Relaxed structures: Ta3NbN4

The amount of S in Ta3NbN4 was varied, by putting it in place of one N atom (next to 2 Nb and 4 Ta) in cells of 32, 16 and 8 atoms. In each cell the atoms and the lattice relaxed.

S substituting for N (next to 2 Nb and 4 Ta) in Ta3NbN4 (Cmm2), 6.25% S, relaxed in PBE:
32
Lattice="-5.835 0.002 5.1639 5.835 -0.002 5.1639 -0.0021 5.9561 -5.1639" pbc="T T T"
Nb 0.007 2.989 -2.567
Ta 0.007 5.946 -2.562
Nb 2.907 5.944 -2.567
N -1.431 4.469 -1.703
N 1.457 4.467 -1.694
Ta 0.005 1.477 -0.012
Ta 0.01 4.467 0
Ta 2.905 4.466 0
Ta -2.866 4.466 0.078
N 1.467 2.946 0.838
N -1.461 2.964 0.843
N -4.388 5.946 0.871
Nb -2.87 0.072 2.54
Nb -0.049 2.907 2.54
Ta 2.97 2.899 2.541
Ta -2.927 2.989 2.602
N -4.378 1.507 3.439
N 1.459 1.472 3.439
S 1.457 4.467 3.437
N -1.459 1.49 3.462
N 4.376 1.488 3.462
N -1.49 4.466 3.461
Ta -2.923 1.475 5.149
Ta 0.004 1.504 5.149
Ta 2.912 1.501 5.152
Ta -0.055 4.469 5.242
N -1.444 0.013 6.007
N 1.449 0.031 6.002
N 4.377 0.013 6.007
N -1.475 2.966 6.007
N 1.467 2.989 6.035
Ta -0.053 0.078 7.705

S substituting for N (next to 2 Nb and 4 Ta) in Ta3NbN4 (Cmm2), 12.5% S, relaxed in PBE:
16
Lattice="5.8883 -0.0041 0 -0.0042 6.0125 0 -2.9421 -3.0042 5.2021" pbc="T T T"
Ta 2.99 4.506 0.06
Ta 5.836 4.507 0.06
N 1.461 0.001 0.854
N 4.427 0.001 0.855
N 1.481 3.003 0.854
N 4.403 2.999 0.855
Ta 0.05 -0.056 2.576
Nb 2.899 -0.052 2.574
Nb 0.043 3.056 2.574
Ta 2.892 3.061 2.576
N -1.471 -1.502 3.46
N 1.473 -1.504 3.506
S -1.473 1.504 3.466
N 1.471 1.502 3.481
Ta -2.939 -1.501 5.2
Ta -0.003 -1.503 5.2

S substituting for N (next to 2 Nb and 4 Ta) in Ta3NbN4 (Cmm2), 25% S, relaxed in PBE:
8
Lattice="2.9904 3.04 0 3.0043 -3.0536 0 0 0 -5.3108" pbc="T T T"
Ta 3.063 -1.532 -5.245
Ta 2.932 1.519 -5.245
N 1.482 -0.001 -4.435
N 4.513 -0.012 -4.435
Ta 0 0 -2.728
Nb 2.997 -0.007 -2.728
N 1.495 1.52 -1.794
S 1.502 -1.527 -1.714
